Relaxed structures: Co2PtPd

A uniaxial stress strained Co2PtPd along [001]. Positive strain is tensile. Indices refer to the conventional cell of the ordered crystal (Cmmm). On the tetragonal axes of the simpler crystal in which Pd and Pt aren't told apart, [001] is of the type <100>. The atoms and the rest of the lattice relaxed, so that the only stress is the imposed one.

Co2PtPd (Cmmm), -2% uniaxial strain along [001], spin-polarized, relaxed in PBE (VASP):
{"group": "Cmmm", "cell": {"a": 5.366, "b": 7.528, "c": 2.626}, "sites": [["Co", "4e", 0.25, 0.25, 0], ["Pd", "2c", 0, 0.5, 0.5], ["Pt", "2d", 0, 0, 0.5]]}

Co2PtPd (Cmmm), -1% uniaxial strain along [001], spin-polarized, relaxed in PBE (VASP):
{"group": "Cmmm", "cell": {"a": 5.366, "b": 7.488, "c": 2.653}, "sites": [["Co", "4e", 0.25, 0.25, 0], ["Pd", "2c", 0, 0.5, 0.5], ["Pt", "2d", 0, 0, 0.5]]}

Co2PtPd (Cmmm), +1% uniaxial strain along [001], spin-polarized, relaxed in PBE (VASP):
{"group": "Cmmm", "cell": {"a": 5.363, "b": 7.411, "c": 2.707}, "sites": [["Co", "4e", 0.25, 0.25, 0], ["Pd", "2c", 0, 0.5, 0.5], ["Pt", "2d", 0, 0, 0.5]]}

Co2PtPd (Cmmm), +2% uniaxial strain along [001], spin-polarized, relaxed in PBE (VASP):
{"group": "Cmmm", "cell": {"a": 5.361, "b": 7.372, "c": 2.734}, "sites": [["Co", "4e", 0.25, 0.25, 0], ["Pd", "2c", 0, 0.5, 0.5], ["Pt", "2d", 0, 0, 0.5]]}

Co2PtPd (Cmmm), +2% uniaxial strain along [001], other dimensions held, spin-polarized, relaxed in PBE (VASP):
{"group": "Cmmm", "cell": {"a": 5.365, "b": 7.448, "c": 2.734}, "sites": [["Co", "4e", 0.25, 0.25, 0], ["Pd", "2c", 0, 0.5, 0.5], ["Pt", "2d", 0, 0, 0.5]]}
